Relaxed structures: Mn3Ag2Cu5

Biaxial strain was applied to Mn3Ag2Cu5 in the (001) plane. Positive strain is tensile. The atoms and the rest of the lattice relaxed, so that the only stress is the imposed one.

Mn3Ag2Cu5 (P4/mmm), -0.8% biaxial strain in the (001) plane, spin-polarized, relaxed in PBEsol (VASP):
{"group": "P4/mmm", "cell": {"a": 2.792, "c": 16.833}, "sites": [["Ag", "2g", 0, 0, 0.3923], ["Cu", "1d", 0.5, 0.5, 0.5], ["Cu", "2h", 0.5, 0.5, 0.094], ["Cu", "2h", 0.5, 0.5, 0.2838], ["Mn", "1a", 0, 0, 0], ["Mn", "2g", 0, 0, 0.1896]]}

Mn3Ag2Cu5 (P4/mmm), +0.8% biaxial strain in the (001) plane, spin-polarized, relaxed in PBEsol (VASP):
{"group": "P4/mmm", "cell": {"a": 2.837, "c": 16.348}, "sites": [["Ag", "2g", 0, 0, 0.3923], ["Cu", "1d", 0.5, 0.5, 0.5], ["Cu", "2h", 0.5, 0.5, 0.0942], ["Cu", "2h", 0.5, 0.5, 0.2837], ["Mn", "1a", 0, 0, 0], ["Mn", "2g", 0, 0, 0.1899]]}

Mn3Ag2Cu5 (P4/mmm), +1.6% biaxial strain in the (001) plane, spin-polarized, relaxed in PBEsol (VASP):
{"group": "P4/mmm", "cell": {"a": 2.859, "c": 16.106}, "sites": [["Ag", "2g", 0, 0, 0.3925], ["Cu", "1d", 0.5, 0.5, 0.5], ["Cu", "2h", 0.5, 0.5, 0.0946], ["Cu", "2h", 0.5, 0.5, 0.284], ["Mn", "1a", 0, 0, 0], ["Mn", "2g", 0, 0, 0.1905]]}

Mn3Ag2Cu5 (P4/mmm), +1.6% biaxial strain in the (001) plane, other dimensions held, spin-polarized, relaxed in PBEsol (VASP):
{"group": "P4/mmm", "cell": {"a": 2.859, "c": 16.585}, "sites": [["Ag", "2g", 0, 0, 0.3923], ["Cu", "1d", 0.5, 0.5, 0.5], ["Cu", "2h", 0.5, 0.5, 0.0941], ["Cu", "2h", 0.5, 0.5, 0.2836], ["Mn", "1a", 0, 0, 0], ["Mn", "2g", 0, 0, 0.1897]]}
